Computed properties of Cu4Ga3FeS8 (C2)

This crystal was derived from CuGaS2 (I-42d) by replacing 25% of the Ga by Fe in an ordered pattern.

Structure relaxed by r2SCAN in the program VASP. Also run on that structure: the hybrid HSE06 (VASP). Relaxed separately: PBEsol (GPAW).

Computing times, on virtual CPUs of a shared AMD EPYC server
Method | k-points | One run
r2SCAN (VASP) | 6×6×5 | not given
PBEsol (GPAW) | 6×6×5 | 9.4 min on 8 CPUs
HSE06 (VASP) | 3×3×3 | not given
PBEsol+DMFT (w2dynamics) | 6×6×4 | not given
One run is the wall time to compute the 16-atom cell from scratch, at fixed geometry with those k-points, plus any analysis of its bands, orbitals and charges, which differs between methods. DMFT's k-points and times are for primitive cells, which can have fewer atoms, and one run covers its bands and all the iterations of its loop.

The formation energy's elemental references include the S8 molecule. The density of states is a broadened average over interpolated bands, and can be 20% or more from the value at the Fermi level itself. The spins were started parallel, and another order may lie lower.

data_Cu4Ga3FeS8
_symmetry_space_group_name_H-M 'C2'
_symmetry_Int_Tables_number 5
_cell_length_a 7.507
_cell_length_b 10.523
_cell_length_c 7.508
_cell_angle_alpha 90
_cell_angle_beta 90.07
_cell_angle_gamma 90
loop_
_atom_site_label
_atom_site_fract_x
_atom_site_fract_y
_atom_site_fract_z
S1 0.2489 0.3746 0.501
S2 0.2495 0.3757 0.0005
S3 0.0005 0.6245 0.2503
S4 0.0002 0.1252 0.2505
Cu1 0 0.9969 0.5
Cu2 0 0.5026 0
Cu3 0.2537 0.2502 0.2512
Fe1 0 0.4996 0.5
Ga1 0 0.0006 0
Ga2 0.2479 0.7499 0.2505

At 0 K, the machine-learned potential MACE-MPA-0 finds no imaginary vibration in a supercell of 64 atoms.

Band gap (eV): r2SCAN gives 0.12, HSE06 gives 1.20, PBEsol gives 0.00
Formation energy (eV/atom): r2SCAN gives −0.667, PBEsol gives −0.537
Spin moment per atom (μB): r2SCAN gives 0.31, HSE06 gives 0.31, PBEsol gives 0.27
Volume per atom (Å³): r2SCAN gives 18.53, PBEsol gives 18.35
Density of states within 0.4 eV of E_F (states/eV per atom): PBEsol gives 0.30

The r2SCAN gap is so narrow that the bands may be crossed or inverted. Dynamical mean-field theory (PBEsol+DMFT in w2dynamics; U = 6.6 eV and J = 0.82 eV on Fe d; a static U of 3 eV on S p) describes the paramagnet at 600 K. Such results depend on U and J, and some true Mott insulators stay metals. The paramagnet is a bad metal, in which d electrons of Fe scatter too strongly to form quasiparticles, so it has no mass enhancement. It has unscreened d moments of up to 3.2 μB.